Orthorhombic ZrTi5Ga2C2 from first principles

This crystal was derived from Ti3GaC (Cmcm) by replacing 16.7% of the Ti by Zr in an ordered pattern.

Method
Structure relaxed by r2SCAN in our DFT code. Relaxed separately: the hybrid HSE06 (our DFT code) and PBEsol (our DFT code).

Computing times, on virtual CPUs of a shared AMD EPYC server
Method | k-points | One run
r2SCAN (our DFT code) | 10×10×4 | 2 min on 1 CPU
r2SCAN (VASP) | 10×10×4 | not given
PBEsol (our DFT code) | 10×10×4 | 87 s on 1 CPU
r2SCAN+D3(BJ)-ATM (our DFT code) | 10×10×4 | 83 s on 1 CPU
HISS (our DFT code) | 10×10×4 | 1.8 min on 8 CPUs
HSE06 (our DFT code) | 10×10×4 | 1.8 min on 8 CPUs
One run is the wall time to compute the 10-atom cell from scratch, at fixed geometry with those k-points, plus any analysis of its bands, orbitals and charges, which differs between methods.

The formation energy's elemental references include diamond-cubic C. HSE06 tends to make a metal's bands too wide and its moments too large, so a GGA is often nearer to measurement. The density of states is a broadened average over interpolated bands, and can be 20% or more from the value at the Fermi level itself.

Structure
{"space_group": "Amm2 (No. 38)", "abc_angstrom": [8.635, 3.171, 10.709], "angles": [90, 90, 90], "sites": [["C", "4c", 0.2409, 0, 0.9979], ["Zr", "2b", 0.5, 0, 0.0438], ["Ti", "2a", 0, 0, 0.958], ["Ti", "4c", 0.2827, 0, 0.3705], ["Ti", "4c", 0.2027, 0, 0.6258], ["Ga", "2b", 0.5, 0, 0.7599], ["Ga", "2a", 0, 0, 0.2498]]}

Properties
Property | Method and value
Formation energy (eV/atom) | r2SCAN gives −0.780, HSE06 gives −0.774, PBEsol gives −0.726
Volume per atom (Å³) | r2SCAN gives 14.66, HSE06 gives 14.52, PBEsol gives 14.33
Density of states within 0.4 eV of E_F (states/eV per atom) | r2SCAN gives 0.63, HSE06 gives 0.46, PBEsol gives 0.69

It has no band gap in r2SCAN, and the states at the Fermi level are mainly Ti d. It has none in HISS or HSE06 either.

Stability
At 0 K, PBEsol finds no imaginary vibration at the zone centre. Its r2SCAN energy of mixing from Ti3GaC and Zr3GaC in the Cmcm structure is +15 meV/atom.